Crystal record: Ta4Co5IrAl6 (Fmm2)

This crystal was modelled from Ta2Co3Al3 (P-4m2; itself made from TiCo3 by substitution) by replacing 16.7% of the Co by Ir in an ordered pattern.

Structure relaxed by PBEsol in the program VASP. Relaxed separately: the machine-learned potential PET-OMat-S.

Computing times, on virtual CPUs of a shared Intel Xeon server
Method | k-points | One run
PBEsol (VASP) | 6×6×6 | not given
PET-OMat-S | n/a | under 1 s on 1 CPU
PBEsol+DMFT (w2dynamics) | 8×8×8 | 22 min on 16 CPUs
One run is the wall time to compute the 16-atom cell from scratch, at fixed geometry with those k-points, plus any analysis of its bands, orbitals and charges, which differs between methods. DMFT's k-points and times are for primitive cells, which can have fewer atoms, and one run covers its bands and all the iterations of its loop.

The density of states is a broadened average over interpolated bands, and can be 20% or more from the value at the Fermi level itself. Bulk Ta4Co5IrAl6 was computed with parallel spins. At its relaxed geometry under PBEsol, one antiparallel start ends within 15 meV per magnetic atom, so the true order is left open.

Orthorhombic, Fmm2 (No. 42), with a = 7.479 Å, b = 7.556 Å, c = 15.531 Å
Al 8b (1/4, 1/4, 0.3715), 4a (0, 0, 0.6269), 4a (0, 0, 0.1315), 8d (0.250, 0, 0.0008)
Ir 4a (0, 0, 0.3743)
Co 4a (0, 0, 0.8753), 8d (0.251, 0, 0.2484), 8b (1/4, 1/4, 0.1238)
Ta 8c (0, 0.259, 0.2479), 8c (0, 0.246, 0.0036)

Formation energy (eV/atom): PBEsol gives −0.237, PET-OMat-S gives −0.255
Spin moment per atom (μB): PBEsol gives 0.13
Volume per atom (Å³): PBEsol gives 13.71, PET-OMat-S gives 14.16
Bulk modulus (GPa): PET-OMat-S gives 169
Density of states within 0.4 eV of E_F (states/eV per atom): PBEsol gives 0.96

It has no band gap in PBEsol, and the states at the Fermi level are mainly Co d and Ta d. Dynamical mean-field theory (PBEsol+DMFT in w2dynamics; U = 7.3 eV and J = 0.88 eV on Co d) describes the paramagnet at 600 K. Such results depend on U and J. The paramagnet is a Fermi liquid. It has a mass enhancement of 1.4 and no large unscreened d moment.

At 0 K, PET-OMat-S finds no imaginary vibration in a supercell of 64 atoms.